Relaxed structures: Al3P2As

One point defect at a time was put into Al3P2As: P vacancy (site 4 of 4); Al interstitial. The perfect cell has 24 atoms. Its lattice was held, and the atoms relaxed.

Al3P2As (P1), relaxed in PBE (VASP):
24
Lattice="-2.2754 -3.9471 6.4419 2.2754 -3.9471 -6.4419 10.2459 1.9735 0.0023" pbc="T T T"
Al 2.284 -3.947 -6.381
P 2.288 -3.947 -4.005
P 5.691 -1.974 -4.024
Al 7.966 -1.974 -3.266
Al 4.564 -3.947 -3.216
As 1.158 -5.92 -0.814
As 7.956 -5.921 -0.803
P 4.548 -3.947 -0.807
As 1.158 -1.973 -0.814
As 7.956 -1.974 -0.803
P 4.548 0 -0.807
Al 3.467 -5.921 0.018
Al 6.771 -3.947 0.025
Al 3.467 -1.974 0.018
Al 6.771 0 0.025
Al 0.008 -3.947 0.061
P 0.012 -3.947 2.437
P 6.819 -3.947 2.406
P 3.416 -1.974 2.418
P 6.819 0 2.406
Al 2.288 -3.947 3.226
Al 9.1 -3.947 3.164
Al 5.691 -1.974 3.176
Al 9.1 0 3.164

A neutral P vacancy (site 4 of 4) in Al3P2As (P1), 24-atom cell, spin-polarized, relaxed in PBE (VASP):
23
Lattice="-2.2754 -3.9471 6.4419 2.2754 -3.9471 -6.4419 10.2459 1.9735 0.0023" pbc="T T T"
P 2.257 -3.956 -4.058
P 5.643 -1.972 -4.045
Al 7.917 -1.905 -3.254
Al 4.526 -3.954 -3.21
As 1.141 -5.923 -1.007
As 7.959 -5.944 -0.76
P 4.539 -3.945 -0.806
As 1.175 -1.968 -0.824
As 7.967 -1.949 -0.774
P 4.673 0 -0.674
Al 0.039 -7.853 0.011
Al 3.442 -5.935 -0.031
Al 0.055 -3.985 0.028
Al 6.774 -3.943 -0.002
Al 3.481 -1.959 0.029
Al 6.908 -0.003 0.4
P 0.014 -3.94 2.414
P 6.835 -3.945 2.384
P 3.41 -1.973 2.437
Al 8.894 -0.012 2.898
Al 9.128 -3.946 3.15
Al 5.667 -2.046 3.218
Al 2.304 -3.94 3.317

A neutral Al interstitial in Al3P2As (P1), 24-atom cell, spin-polarized, relaxed in PBE (VASP):
25
Lattice="-2.2754 -3.9471 6.4419 2.2754 -3.9471 -6.4419 10.2459 1.9735 0.0023" pbc="T T T"
P 8.966 -3.915 -4.093
P 2.24 -3.92 -3.984
P 5.695 -1.897 -4.012
Al 8.018 -1.906 -3.264
Al 4.557 -3.93 -3.174
As 1.13 -5.859 -0.922
As 7.915 -5.867 -0.818
P 4.533 -3.867 -0.794
As 1.157 -1.912 -0.811
As 7.92 -1.911 -0.813
P 4.505 0.058 -0.817
Al 10.199 -5.903 0.029
Al 3.487 -5.85 -0.025
Al 6.76 -3.889 0.02
Al 3.453 -1.906 0.02
Al 10.203 -1.868 0.032
Al 6.721 0.057 -0.01
Al 1.102 -5.86 1.61
P -0.029 -3.859 2.447
P 6.797 -3.881 2.389
P 3.388 -1.904 2.402
Al 8.936 0.049 3.033
Al 9.024 -3.881 3.193
Al 5.645 -1.936 3.165
Al 2.272 -3.818 3.253
